Relaxed structures: SnPbGe2Se4

The amount of Cl in strained SnPbGe2Se4 was varied, by putting it in place of one Se atom (site 4 of 4) in cells of 32, 16 and 8 atoms. In each cell the atoms and the lattice normal to the strained plane relaxed.

Cl substituting for Se (site 4 of 4) in SnPbGe2Se4 (Pm), under +2.25% of biaxial strain in the (001) plane (on the ordered crystal's own axes), 6.25% Cl, relaxed in rVV10:
32
Lattice="-0.0001 9.2501 0.0136 -8.4848 4.6251 -0.0232 0.0403 -4.5229 11.4033" pbc="T T T"
Se -4.218 2.086 1.235
Se -4.267 6.702 1.185
Se -0.005 6.688 1.182
Se -0.002 2.111 1.365
Pb -6.355 4.081 1.548
Pb -2.142 4.194 1.579
Pb -2.15 8.703 1.561
Pb -6.341 8.81 1.573
Ge -8.447 5.632 3.927
Ge -4.213 0.73 4.344
Ge -4.201 5.404 4.306
Ge 0.016 5.406 4.404
Se -6.316 7.104 4.523
Se -6.287 2.392 4.588
Se -2.111 2.437 4.597
Se -2.106 7.062 4.61
Cl -8.219 4.578 6.762
Se -4.312 0.006 6.872
Se -4.152 4.796 6.861
Se 0.02 4.767 6.916
Ge -6.269 3.076 7.132
Ge -6.445 7.634 7.104
Ge -2.058 3.088 7.167
Ge -2.499 7.417 7.181
Sn -8.426 1.812 9.839
Sn -4.174 1.802 9.803
Sn -8.442 6.425 9.782
Sn -4.22 6.465 9.886
Se -2.055 -0.094 10.043
Se -6.325 4.558 10.05
Se -6.316 -0.071 10.052
Se -2.08 4.58 10.067

Cl substituting for Se (site 4 of 4) in SnPbGe2Se4 (Pm), under +2.25% of biaxial strain in the (001) plane (on the ordered crystal's own axes), 12.5% Cl, relaxed in rVV10:
16
Lattice="4.2424 -4.6251 -0.0217 4.2424 4.6251 -0.0075 -4.2808 0.1026 11.3506" pbc="T T T"
Se 4.277 2.05 1.083
Se 4.288 -2.632 1.29
Pb 6.409 -0.59 1.629
Pb 2.148 -0.606 1.666
Ge 0.207 0.975 4.008
Ge 4.128 0.841 4.308
Se 2.054 -2.207 4.499
Se 2.135 2.528 4.612
Cl 0.17 0.029 6.782
Se 4.029 0.19 6.864
Ge 2.086 -1.573 7.036
Ge 1.74 3.239 7.578
Sn 0.022 1.736 9.683
Sn -0.125 -2.868 9.779
Se -2.189 -0.068 9.924
Se 2.064 -0.166 10.04

Cl substituting for Se (site 4 of 4) in SnPbGe2Se4 (Pm), under +2.25% of biaxial strain in the (001) plane (on the ordered crystal's own axes), 25% Cl, relaxed in rVV10:
8
Lattice="-4.2424 0 0 0 -4.6239 -0.0514 0 0.2145 11.3561" pbc="T T T"
Se 0 -2.677 0.945
Pb -2.121 -0.787 1.692
Ge 0 -3.693 4.249
Se -2.121 -2.094 4.437
Cl 0 -4.244 6.665
Ge -2.121 -1.476 7.821
Sn 0 -2.646 9.554
Se -2.121 -0.02 9.856
